Relaxed structures: Sn2SeTe

A uniaxial stress strained Sn2SeTe along [1-100]. Positive strain is tensile. Indices refer to the conventional cell of the ordered crystal (R-3m). On the cubic axes of the simpler crystal in which Se and Te aren't told apart, [1-100] is of the type <211>. The atoms and the rest of the lattice relaxed, so that the only stress is the imposed one.

Sn2SeTe (R-3m), +1.5% uniaxial strain along [1-100], relaxed in PBE (VASP):
{"group": "C2/m", "cell": {"a": 7.752, "b": 4.395, "c": 14.527, "beta": 100.65}, "sites": [["Se", "4i", 0.1274, 0, 0.3826], ["Sn", "2a", 0, 0, 0], ["Sn", "2d", 0, 0.5, 0.5], ["Sn", "4i", 0.2456, 0, 0.7339], ["Te", "4i", 0.1226, 0.5, 0.8671]]}

Sn2SeTe (R-3m), +3% uniaxial strain along [1-100], relaxed in PBE (VASP):
{"group": "C2/m", "cell": {"a": 7.866, "b": 4.384, "c": 14.464, "beta": 101.23}, "sites": [["Se", "4i", 0.1272, 0, 0.3826], ["Sn", "2a", 0, 0, 0], ["Sn", "2d", 0, 0.5, 0.5], ["Sn", "4i", 0.2471, 0, 0.7338], ["Te", "4i", 0.1228, 0.5, 0.8671]]}

Sn2SeTe (R-3m), +4.5% uniaxial strain along [1-100], relaxed in PBE (VASP):
{"group": "C2/m", "cell": {"a": 7.981, "b": 4.37, "c": 14.409, "beta": 101.76}, "sites": [["Se", "4i", 0.127, 0, 0.3827], ["Sn", "2a", 0, 0, 0], ["Sn", "2d", 0, 0.5, 0.5], ["Sn", "4i", 0.2491, 0, 0.7336], ["Te", "4i", 0.1233, 0.5, 0.867]]}

Sn2SeTe (R-3m), +4.5% uniaxial strain along [1-100], other dimensions held, relaxed in PBE (VASP):
{"group": "C2/m", "cell": {"a": 7.981, "b": 4.409, "c": 14.605, "beta": 100.49}, "sites": [["Se", "4i", 0.1267, 0, 0.3824], ["Sn", "2a", 0, 0, 0], ["Sn", "2d", 0, 0.5, 0.5], ["Sn", "4i", 0.2483, 0.5, 0.2657], ["Te", "4i", 0.1238, 0.5, 0.8673]]}
